Relaxed structures: AuSn2

Biaxial strain was applied to AuSn2 in the (001) plane. Positive strain is tensile. The atoms and the rest of the lattice relaxed, so that the only stress is the imposed one.

AuSn2 (I4/mmm), -1.2% biaxial strain in the (001) plane, relaxed in PBEsol (VASP):
{"group": "I4/mmm", "cell": {"a": 3.224, "c": 13.077}, "sites": [["Au", "2a", 0, 0, 0], ["Sn", "4e", 0, 0, 0.3532]]}

AuSn2 (I4/mmm), -2.4% biaxial strain in the (001) plane, relaxed in PBEsol (VASP):
{"group": "I4/mmm", "cell": {"a": 3.185, "c": 13.29}, "sites": [["Au", "2a", 0, 0, 0], ["Sn", "4e", 0, 0, 0.3527]]}

AuSn2 (I4/mmm), -3.6% biaxial strain in the (001) plane, relaxed in PBEsol (VASP):
{"group": "I4/mmm", "cell": {"a": 3.146, "c": 13.538}, "sites": [["Au", "2a", 0, 0, 0], ["Sn", "4e", 0, 0, 0.3525]]}

AuSn2 (I4/mmm), -3.6% biaxial strain in the (001) plane, other dimensions held, relaxed in PBEsol (VASP):
{"group": "I4/mmm", "cell": {"a": 3.146, "c": 12.917}, "sites": [["Au", "2a", 0, 0, 0], ["Sn", "4e", 0, 0, 0.3502]]}
